Relaxed structures: Ta2Co

In Ta2Co, a fraction x of the Ta atoms was replaced by Ti. Every composition used one cell of 12 atoms with 8 of these sites, and the atoms and the lattice relaxed.

Ta2Co (I4/mcm), relaxed in vdW-DF3-opt2 (Quantum ESPRESSO):
{"group": "I4/mcm", "cell": {"a": 6.074, "c": 4.94}, "sites": [["Co", "4a", 0, 0, 0.25], ["Ta", "8h", 0.1608, 0.3392, 0.5]]}

Ta3TiCo2 (Fmm2), relaxed in r2SCAN (our DFT code):
{"group": "Fmm2", "cell": {"a": 4.993, "b": 8.484, "c": 8.542}, "sites": [["Co", "8b", 0.25, 0.25, 0.2512], ["Ta", "4a", 0, 0, 0.1612], ["Ta", "8c", 0, 0.1618, 0.5], ["Ti", "4a", 0, 0, 0.8364]]}

Ta3TiCo2 (Fmm2), relaxed in PBEsol (our DFT code):
{"group": "Fmm2", "cell": {"a": 4.94, "b": 8.442, "c": 8.528}, "sites": [["Co", "8b", 0.25, 0.25, 0.2511], ["Ta", "4a", 0, 0, 0.1606], ["Ta", "8c", 0, 0.1616, 0.5], ["Ti", "4a", 0, 0, 0.8372]]}

Ta3TiCo2 (Fmm2), relaxed in vdW-DF3-opt2 (Quantum ESPRESSO):
{"group": "Fmm2", "cell": {"a": 4.961, "b": 8.457, "c": 8.554}, "sites": [["Co", "8b", 0.25, 0.25, 0.2512], ["Ta", "4a", 0, 0, 0.1603], ["Ta", "8c", 0, 0.1615, 0.5], ["Ti", "4a", 0, 0, 0.8373]]}

TaTiCo (Ima2), relaxed in r2SCAN (our DFT code):
{"group": "Ima2", "cell": {"a": 5.018, "b": 6.038, "c": 5.883}, "sites": [["Co", "4a", 0, 0, 0.2451], ["Ta", "4b", 0.25, 0.6605, 0.0883], ["Ti", "4b", 0.25, 0.1663, 0.9166]]}

TaTiCo (Ima2), relaxed in PBEsol (our DFT code):
{"group": "Ima2", "cell": {"a": 4.956, "b": 5.972, "c": 5.908}, "sites": [["Co", "4a", 0, 0, 0.2462], ["Ta", "4b", 0.25, 0.6604, 0.0888], ["Ti", "4b", 0.25, 0.165, 0.9149]]}

TaTiCo (Ima2), relaxed in rVV10 (VASP):
{"group": "Ima2", "cell": {"a": 5.045, "b": 6.098, "c": 5.977}, "sites": [["Co", "4a", 0, 0, 0.2443], ["Ta", "4b", 0.25, 0.6588, 0.09], ["Ti", "4b", 0.25, 0.1667, 0.9156]]}

TaTiCo (Ima2), relaxed in vdW-DF3-opt2 (Quantum ESPRESSO):
{"group": "Ima2", "cell": {"a": 4.977, "b": 5.986, "c": 5.923}, "sites": [["Co", "4a", 0, 0, 0.2461], ["Ta", "4b", 0.25, 0.6601, 0.0892], ["Ti", "4b", 0.25, 0.1648, 0.9148]]}

TaTiCo (Ima2), relaxed in r2SCAN+SOC (our DFT code):
{"group": "Ima2", "cell": {"a": 5.013, "b": 6.032, "c": 5.888}, "sites": [["Co", "4a", 0, 0, 0.2453], ["Ta", "4b", 0.25, 0.6608, 0.0884], ["Ti", "4b", 0.25, 0.1662, 0.9163]]}

TaTi3Co2 (Fmm2), relaxed in r2SCAN (our DFT code):
{"group": "Fmm2", "cell": {"a": 5.084, "b": 8.233, "c": 8.482}, "sites": [["Co", "8b", 0.25, 0.25, 0.2519], ["Ta", "4a", 0, 0, 0.6626], ["Ti", "4a", 0, 0, 0.3348], ["Ti", "8c", 0, 0.1723, 0.9994]]}

TaTi3Co2 (Fmm2), relaxed in PBEsol (our DFT code):
{"group": "Fmm2", "cell": {"a": 5.002, "b": 8.37, "c": 8.256}, "sites": [["Co", "8b", 0.25, 0.25, 0.2483], ["Ta", "4a", 0, 0, 0.8368], ["Ti", "4a", 0, 0, 0.1665], ["Ti", "8c", 0, 0.1655, 0.5]]}

TaTi3Co2 (Fmm2), relaxed in vdW-DF3-opt2 (Quantum ESPRESSO):
{"group": "Fmm2", "cell": {"a": 5.025, "b": 8.388, "c": 8.276}, "sites": [["Co", "8b", 0.25, 0.25, 0.2482], ["Ta", "4a", 0, 0, 0.8373], ["Ti", "4a", 0, 0, 0.1663], ["Ti", "8c", 0, 0.1652, 0.5]]}

Ti2Co (I4/mcm), relaxed in rVV10 (VASP):
{"group": "I4/mcm", "cell": {"a": 5.886, "c": 5.189}, "sites": [["Co", "4a", 0, 0, 0.25], ["Ti", "8h", 0.171, 0.329, 0]]}

Ti2Co (I4/mcm), relaxed in vdW-DF3-opt2 (Quantum ESPRESSO):
{"group": "I4/mcm", "cell": {"a": 5.818, "c": 5.134}, "sites": [["Co", "4a", 0, 0, 0.25], ["Ti", "8h", 0.1721, 0.3279, 0]]}

Ti2Co (I4/mcm), relaxed in r2SCAN+SOC (our DFT code):
{"group": "I4/mcm", "cell": {"a": 5.841, "c": 5.18}, "sites": [["Co", "4a", 0, 0, 0.25], ["Ti", "8h", 0.1751, 0.3249, 0]]}

Ti2Co (I4/mcm), relaxed in HSEsol (our DFT code):
{"group": "I4/mcm", "cell": {"a": 5.747, "c": 5.175}, "sites": [["Co", "4a", 0, 0, 0.25], ["Ti", "8h", 0.1779, 0.3221, 0]]}
